Crystal record: Lu2OSI2 (P-4m2)

This crystal was built from Lu2OSCl2 (P-4m2; itself made from LuOBr by substitution) by replacing Cl by I.

Method
We optimised the atoms and lattice with plane-wave PBE+D3(BJ) in VASP, keeping the symmetry. We then ran the hybrid HSE06@PBE (GPAW) and r2SCAN (VASP) on the result. For comparison we relaxed it with the machine-learned potential SevenNet-0+D3(BJ).

Computing times, on virtual CPUs of a shared server
Method | k-points | One run
PBE+D3(BJ) (VASP) | 6×6×4 | not given
r2SCAN (VASP) | 6×6×4 | not given
HSE06@PBE (GPAW) | 4×4×3 | 4.3 min on 4 CPUs
SevenNet-0+D3(BJ) | n/a | under 1 s on 1 CPU
One run is the wall time to compute the 6-atom cell from scratch, at fixed geometry with those k-points, plus any analysis of its bands, orbitals and charges, which differs between methods.

The cell's proportions changed by 49% as it relaxed. A machine-learned potential finds that this structure, once disturbed, distorts and gains at least 220 meV per atom. Spin-orbit coupling is left out of the properties listed below, though the crystal holds I. The formation energy's elemental references include the I2 molecule and the S8 molecule.

Properties
Property | Method and value
Band gap (eV) | PBE+D3(BJ) gives 2.48, HSE06@PBE gives 3.57, r2SCAN gives 2.97
Formation energy (eV/atom) | PBE+D3(BJ) gives −2.030, SevenNet-0+D3(BJ) gives −2.171
Volume per atom (Å³) | PBE+D3(BJ) gives 25.54, SevenNet-0+D3(BJ) gives 24.10
Harmonic-mean electron mass (m_e) | PBE+D3(BJ) gives 0.471

In PBE+D3(BJ) the gap is direct; the valence edge is mainly O p, I p and S p; the conduction edge is mainly Lu d and Lu s.

Stability
At 0 K, SevenNet-0+D3(BJ) finds it unstable, with imaginary vibration at the zone centre (down to 70i cm⁻¹).

Structure
The crystal is tetragonal (P-4m2). Its primitive cell in POSCAR format:
Lu2OSI2
1.0
4.139 0 0
0 4.139 0
0 0 8.9465
O S I Lu
1 1 2 2
Direct
0 0 0.5
0.5 0.5 0.5
0.5 0 0.1612
0 0.5 0.8388
0 0.5 0.3543
0.5 0 0.6457

Lu has 4 I at 3.40, 2 O at 2.45 and 2 S at 2.45 Å.